Relaxed structures: YScN2

In YScN2, every Y atom was replaced by In or Bi. Each began in the structure of YScN2, and the atoms and the lattice relaxed within its symmetry.

InScN2 (C2/m), held on the lattice of YScN2, relaxed in PBE (VASP):
{"group": "C2/m", "cell": {"a": 11.065, "b": 3.339, "c": 5.799, "beta": 100.11}, "sites": [["In", "4i", 0.1258, 0, 0.372], ["N", "2a", 0, 0, 0], ["N", "2d", 0, 0.5, 0.5], ["N", "4i", 0.2459, 0, 0.763], ["Sc", "4i", 0.1243, 0.5, 0.8735]]}
